Relaxed structures: TaVO5

In TaVO5 at 9 GPa, every O atom was replaced by S or Se. Each began in the structure of TaVO5, and the atoms and the lattice relaxed at 9 GPa within its symmetry.

TaVS5 (Pm), at 9 GPa, relaxed in LDA (VASP):
{"group": "Pm", "cell": {"a": 4.492, "b": 3.347, "c": 7.365, "beta": 91.15}, "sites": [["S", "1a", 0.2707, 0, 0.1038], ["S", "1a", 0.4976, 0, 0.4897], ["S", "1a", 0.7502, 0, 0.9153], ["S", "1b", 0.0057, 0.5, 0.3471], ["S", "1b", 0.9706, 0.5, 0.6394], ["Ta", "1a", 0.2636, 0, 0.7756], ["V", "1a", 0.7416, 0, 0.2293]]}

TaVSe5 (Pm), at 9 GPa, relaxed in LDA (VASP):
{"group": "Pm", "cell": {"a": 4.819, "b": 3.352, "c": 7.9, "beta": 90.43}, "sites": [["Se", "1a", 0.2753, 0, 0.0978], ["Se", "1a", 0.4944, 0, 0.4894], ["Se", "1a", 0.7511, 0, 0.9195], ["Se", "1b", 0.0134, 0.5, 0.3408], ["Se", "1b", 0.9608, 0.5, 0.6485], ["Ta", "1a", 0.274, 0, 0.7758], ["V", "1a", 0.7311, 0, 0.2282]]}
